Relaxed structures: BaRuRhP2

One point defect at a time was put into BaRuRhP2: P vacancy; Ru vacancy; B interstitial. The perfect cell has 25 atoms. Its lattice was held, and the atoms relaxed.

A neutral P vacancy in BaRuRhP2 (I-4m2), 25-atom cell, relaxed in r2SCAN:
24
Lattice="-1.9891 5.9674 -6.3 5.9674 1.9891 -6.3 -5.9674 -1.9891 -6.3" pbc="T T T"
Rh -2.004 3.939 -15.769
Ru -0.035 5.948 -15.814
P -1.949 5.94 -14.582
Ba -3.978 3.978 -12.597
Ba -0.037 3.958 -12.577
P 1.989 5.967 -10.691
P -5.934 1.983 -10.608
P -1.999 2.012 -10.61
P 1.999 1.966 -10.61
Ru -1.956 -0.005 -9.459
Rh -3.961 1.989 -9.467
Ru -1.954 3.998 -9.514
Ru 1.956 3.984 -9.459
Rh 0.015 6.007 -9.469
Rh 0 1.989 -9.42
P -3.949 0.047 -8.277
P 3.949 3.931 -8.277
P -0.04 4.006 -8.282
Ba -5.931 -1.969 -6.276
Ba -1.968 1.945 -6.272
Ba 1.968 2.033 -6.272
P -0.033 0.006 -4.308
Rh -2.007 0 -3.167
Ru 0 1.989 -3.107

A neutral P vacancy in BaRuRhP2 (I-4m2), 25-atom cell, relaxed in PBEsol:
24
Lattice="-1.9767 5.9302 -6.1744 5.9302 1.9767 -6.1744 -5.9302 -1.9767 -6.1744" pbc="T T T"
Rh -1.99 3.916 -15.455
Ru -0.023 5.913 -15.495
P -1.936 5.903 -14.263
Ba -0.033 3.938 -12.326
Ba -3.953 3.953 -12.344
P 1.977 5.93 -10.508
P -5.898 1.969 -10.424
P -1.986 1.995 -10.425
P 1.986 1.959 -10.425
Ru -1.944 -0.006 -9.269
Rh -3.937 1.987 -9.27
Ru -1.954 3.971 -9.32
Ru 1.944 3.96 -9.269
Rh 0.013 5.968 -9.281
Rh 0 1.977 -9.234
P -3.925 0.045 -8.082
P 3.925 3.908 -8.082
P -0.041 3.981 -8.089
Ba -5.897 -1.961 -6.152
Ba -1.959 1.936 -6.148
Ba 1.959 2.017 -6.148
P -0.032 0.007 -4.25
Rh -1.994 -0.01 -3.096
Ru 0 1.977 -3.045

A neutral Ru vacancy in BaRuRhP2 (I-4m2), 25-atom cell, relaxed in r2SCAN:
{"group": "I-4", "cell": {"a": 8.896, "c": 12.6}, "sites": [["Ba", "2b", 0, 0, 0.5], ["Ba", "8g", 0.0996, 0.6979, 0.9961], ["P", "4e", 0, 0, 0.1544], ["P", "8g", 0.0992, 0.6973, 0.6611], ["P", "8g", 0.0996, 0.7, 0.3462], ["Rh", "2c", 0, 0.5, 0.25], ["Rh", "8g", 0.1, 0.1981, 0.7499], ["Ru", "8g", 0.1027, 0.2002, 0.2516]]}

A neutral Ru vacancy in BaRuRhP2 (I-4m2), 25-atom cell, relaxed in PBEsol:
{"group": "I-4", "cell": {"a": 8.84, "c": 12.349}, "sites": [["Ba", "2c", 0, 0.5, 0.25], ["Ba", "8g", 0.0996, 0.8017, 0.7468], ["P", "4f", 0, 0.5, 0.5977], ["P", "8g", 0.0979, 0.8053, 0.4098], ["P", "8g", 0.0992, 0.8003, 0.0987], ["Rh", "2a", 0, 0, 0], ["Rh", "8g", 0.1002, 0.3022, 0.4997], ["Ru", "8g", 0.1032, 0.3, 0.0018]]}

A neutral B interstitial in BaRuRhP2 (I-4m2), 25-atom cell, relaxed in r2SCAN:
{"group": "I-4", "cell": {"a": 8.896, "c": 12.6}, "sites": [["B", "2b", 0, 0, 0.5], ["Ba", "2a", 0, 0, 0], ["Ba", "8g", 0.1075, 0.69, 0.5002], ["P", "4e", 0, 0, 0.3564], ["P", "8g", 0.0996, 0.7019, 0.1569], ["P", "8g", 0.0997, 0.7021, 0.8429], ["Rh", "2d", 0, 0.5, 0.75], ["Rh", "8g", 0.0993, 0.199, 0.2534], ["Ru", "2c", 0, 0.5, 0.25], ["Ru", "8g", 0.0995, 0.199, 0.7468]]}

A neutral B interstitial in BaRuRhP2 (I-4m2), 25-atom cell, relaxed in PBEsol:
{"group": "I-4", "cell": {"a": 8.84, "c": 12.349}, "sites": [["B", "2a", 0, 0, 0], ["Ba", "2b", 0, 0, 0.5], ["Ba", "8g", 0.1068, 0.3093, 0.0001], ["P", "4e", 0, 0, 0.1459], ["P", "8g", 0.1003, 0.2994, 0.6538], ["P", "8g", 0.1004, 0.2992, 0.3461], ["Rh", "2c", 0, 0.5, 0.25], ["Rh", "8g", 0.0993, 0.8007, 0.7515], ["Ru", "2d", 0, 0.5, 0.75], ["Ru", "8g", 0.0995, 0.8006, 0.2486]]}
